Crystal record: NaRbBi2S4 (C2)

NaRbBi2S4 was modelled from CsRbBi2S4 (C2) by replacing Cs by Na.

The geometry is from HSE06 (our DFT code, 420 eV cutoff) under symmetry constraints. Values from r2SCAN (our DFT code) and the machine-learned potential PET-OMAD-S follow a separate relaxation.

Computing times, on virtual CPUs of a shared AMD EPYC server
Method | k-points | One run
HSE06 (our DFT code) | 3×3×3 | 82 s on 1 CPU
r2SCAN (our DFT code) | 5×5×5 | 1.8 min on 1 CPU
r2SCAN+rVV10 (VASP) | 5×5×5 | not given
TASK (VASP) | 5×5×5 | not given
DSH (our DFT code) | 3×3×3 | 1.8 min on 1 CPU
PET-OMAD-S | n/a | under 1 s on 1 CPU
One run is the wall time to compute the 8-atom cell from scratch, at fixed geometry with those k-points, plus any analysis of its bands, orbitals and charges, which differs between methods. One run of DSH (our DFT code) leaves out the run for its permittivity. Semilocal runs correct the energies, forces and stresses of HSE06 (our DFT code) for a coarse k-mesh, and a single run's time leaves them out.

Spin-orbit coupling is left out of the properties listed below, though the crystal holds Bi. The formation energy's elemental references include the S8 molecule. The HSE06 k-mesh is coarse, which can put its gap about 0.05 eV off.

Property | Method and value
Band gap (eV) | HSE06 gives 2.21, r2SCAN gives 1.75
Formation energy (eV/atom) | HSE06 gives −0.743, r2SCAN gives −0.838, PET-OMAD-S gives −0.707
Volume per atom (Å³) | HSE06 gives 30.02, r2SCAN gives 29.45, PET-OMAD-S gives 27.95
Bulk modulus (GPa) | PET-OMAD-S gives 20
Harmonic-mean electron mass (m_e) | r2SCAN gives 0.459
Harmonic-mean hole mass (m_e) | r2SCAN gives 1.27

In HSE06 the gap is indirect. Local-orbital AM05 in the program SIESTA disagrees on the harmonic-mean hole mass, giving 1.74 m_e. OptB86b-vdW in the program VASP disagrees on the harmonic-mean hole mass, giving 1.67 m_e.

At 0 K, HSE06 finds no imaginary vibration at the zone centre.

The crystal is monoclinic (C2). Its primitive cell in extended XYZ format, in Å:
8
Lattice="4.3825 -4.5553 -0.1254 4.3825 4.5553 -0.1254 -3.6821 0 6.1201" pbc="T T T"
S 4.481 0.461 2.749
S 0.601 0.461 3.12
S 2.638 2.132 5.754
S 2.444 2.132 0.115
Rb 2.541 -2.069 2.935
Na 4.382 -4.481 -0.125
Bi 4.382 0.509 -0.125
Bi 2.541 2.088 2.935